Relaxed structures: K3MnCl5

In K3MnCl5, the spins of the Mn atoms were started parallel, alternating in sign from one plane of Mn to the next, or absent. The atoms, the lattice and the sizes of the moments relaxed in each state.

K3MnCl5 (I4/mcm), spins ferromagnetic, relaxed in r2SCAN:
{"group": "I4/mcm", "cell": {"a": 8.418, "c": 14.335}, "sites": [["Cl", "4c", 0, 0, 0], ["Cl", "16l", 0.1527, 0.3473, 0.1481], ["K", "4a", 0, 0, 0.25], ["K", "8h", 0.1602, 0.3398, 0.5], ["Mn", "4b", 0, 0.5, 0.25]]}

K3MnCl5 (I4/mcm), spins ferromagnetic, relaxed in PBEsol:
{"group": "I4/mcm", "cell": {"a": 8.382, "c": 14.076}, "sites": [["Cl", "4c", 0, 0, 0], ["Cl", "16l", 0.1517, 0.3483, 0.1483], ["K", "4a", 0, 0, 0.25], ["K", "8h", 0.1609, 0.3391, 0.5], ["Mn", "4b", 0, 0.5, 0.25]]}

K3MnCl5 (I4/mcm), spins alternating (101) planes, relaxed in r2SCAN:
{"group": "I4/mcm", "cell": {"a": 8.416, "c": 14.34}, "sites": [["Cl", "4c", 0, 0, 0], ["Cl", "16l", 0.1528, 0.3472, 0.3519], ["K", "4a", 0, 0, 0.25], ["K", "8h", 0.1603, 0.3397, 0], ["Mn", "4b", 0, 0.5, 0.25]]}

K3MnCl5 (I4/mcm), spins alternating (101) planes, relaxed in PBEsol:
{"group": "I4/mcm", "cell": {"a": 8.379, "c": 14.077}, "sites": [["Cl", "4c", 0, 0, 0], ["Cl", "16l", 0.1518, 0.3482, 0.3517], ["K", "4a", 0, 0, 0.25], ["K", "8h", 0.1608, 0.3392, 0], ["Mn", "4b", 0, 0.5, 0.25]]}

K3MnCl5 (I4/mcm), no spin, relaxed in r2SCAN:
{"group": "I4/mcm", "cell": {"a": 8.311, "c": 14.231}, "sites": [["Cl", "4c", 0, 0, 0], ["Cl", "16l", 0.1414, 0.3586, 0.1467], ["K", "4a", 0, 0, 0.25], ["K", "8h", 0.1632, 0.3368, 0.5], ["Mn", "4b", 0, 0.5, 0.25]]}

K3MnCl5 (I4/mcm), no spin, relaxed in PBEsol:
{"group": "I4/mcm", "cell": {"a": 8.231, "c": 14.071}, "sites": [["Cl", "4c", 0, 0, 0], ["Cl", "16l", 0.1403, 0.3597, 0.1468], ["K", "4a", 0, 0, 0.25], ["K", "8h", 0.1641, 0.3359, 0.5], ["Mn", "4b", 0, 0.5, 0.25]]}
